Relaxed structures: Sr2PdO3

A uniaxial stress strained Sr2PdO3 along [001]. Positive strain is tensile. The atoms and the rest of the lattice relaxed, so that the only stress is the imposed one.

Sr2PdO3 (Immm), relaxed in WC (SIESTA):
{"group": "Immm", "cell": {"a": 3.5, "b": 3.979, "c": 12.728}, "sites": [["O", "2d", 0, 0.5, 0], ["O", "4i", 0, 0, 0.1604], ["Pd", "2a", 0, 0, 0], ["Sr", "4i", 0, 0, 0.3528]]}

Sr2PdO3 (Immm), -1% uniaxial strain along [001], relaxed in r2SCAN (VASP):
{"group": "Immm", "cell": {"a": 3.552, "b": 4.011, "c": 12.696}, "sites": [["O", "2d", 0, 0.5, 0], ["O", "4i", 0, 0, 0.1608], ["Pd", "2a", 0, 0, 0], ["Sr", "4i", 0, 0, 0.353]]}

Sr2PdO3 (Immm), -1% uniaxial strain along [001], relaxed in PBEsol (VASP):
{"group": "Immm", "cell": {"a": 3.534, "b": 3.978, "c": 12.578}, "sites": [["O", "2d", 0, 0.5, 0], ["O", "4i", 0, 0, 0.1609], ["Pd", "2a", 0, 0, 0], ["Sr", "4i", 0, 0, 0.353]]}

Sr2PdO3 (Immm), -1% uniaxial strain along [001], relaxed in WC (SIESTA):
{"group": "Immm", "cell": {"a": 3.512, "b": 3.984, "c": 12.6}, "sites": [["O", "2d", 0, 0.5, 0], ["O", "4i", 0, 0, 0.1611], ["Pd", "2a", 0, 0, 0], ["Sr", "4i", 0, 0, 0.3528]]}

Sr2PdO3 (Immm), +1% uniaxial strain along [001], relaxed in r2SCAN (VASP):
{"group": "Immm", "cell": {"a": 3.528, "b": 3.999, "c": 12.953}, "sites": [["O", "2d", 0, 0.5, 0], ["O", "4i", 0, 0, 0.1594], ["Pd", "2a", 0, 0, 0], ["Sr", "4i", 0, 0, 0.3531]]}

Sr2PdO3 (Immm), +1% uniaxial strain along [001], relaxed in PBEsol (VASP):
{"group": "Immm", "cell": {"a": 3.509, "b": 3.967, "c": 12.832}, "sites": [["O", "2d", 0, 0.5, 0], ["O", "4i", 0, 0, 0.1594], ["Pd", "2a", 0, 0, 0], ["Sr", "4i", 0, 0, 0.3531]]}

Sr2PdO3 (Immm), +1% uniaxial strain along [001], relaxed in WC (SIESTA):
{"group": "Immm", "cell": {"a": 3.489, "b": 3.974, "c": 12.855}, "sites": [["O", "2d", 0, 0.5, 0], ["O", "4i", 0, 0, 0.1598], ["Pd", "2a", 0, 0, 0], ["Sr", "4i", 0, 0, 0.3529]]}

Sr2PdO3 (Immm), +2% uniaxial strain along [001], relaxed in r2SCAN (VASP):
{"group": "Immm", "cell": {"a": 3.518, "b": 3.993, "c": 13.081}, "sites": [["O", "2d", 0, 0.5, 0], ["O", "4i", 0, 0, 0.1586], ["Pd", "2a", 0, 0, 0], ["Sr", "4i", 0, 0, 0.3533]]}

Sr2PdO3 (Immm), +2% uniaxial strain along [001], relaxed in PBEsol (VASP):
{"group": "Immm", "cell": {"a": 3.499, "b": 3.961, "c": 12.959}, "sites": [["O", "2d", 0, 0.5, 0], ["O", "4i", 0, 0, 0.1587], ["Pd", "2a", 0, 0, 0], ["Sr", "4i", 0, 0, 0.3533]]}

Sr2PdO3 (Immm), +2% uniaxial strain along [001], relaxed in WC (SIESTA):
{"group": "Immm", "cell": {"a": 3.479, "b": 3.969, "c": 12.982}, "sites": [["O", "2d", 0, 0.5, 0], ["O", "4i", 0, 0, 0.159], ["Pd", "2a", 0, 0, 0], ["Sr", "4i", 0, 0, 0.3531]]}

Sr2PdO3 (Immm), +2% uniaxial strain along [001], other dimensions held, relaxed in r2SCAN (VASP):
{"group": "Immm", "cell": {"a": 3.54, "b": 4.005, "c": 13.081}, "sites": [["O", "2d", 0, 0.5, 0], ["O", "4i", 0, 0, 0.1586], ["Pd", "2a", 0, 0, 0], ["Sr", "4i", 0, 0, 0.3534]]}

Sr2PdO3 (Immm), +2% uniaxial strain along [001], other dimensions held, relaxed in PBEsol (VASP):
{"group": "Immm", "cell": {"a": 3.521, "b": 3.972, "c": 12.959}, "sites": [["O", "2d", 0, 0.5, 0], ["O", "4i", 0, 0, 0.1587], ["Pd", "2a", 0, 0, 0], ["Sr", "4i", 0, 0, 0.3534]]}

Sr2PdO3 (Immm), +2% uniaxial strain along [001], other dimensions held, relaxed in WC (SIESTA):
{"group": "Immm", "cell": {"a": 3.5, "b": 3.979, "c": 12.982}, "sites": [["O", "2d", 0, 0.5, 0], ["O", "4i", 0, 0, 0.159], ["Pd", "2a", 0, 0, 0], ["Sr", "4i", 0, 0, 0.3532]]}
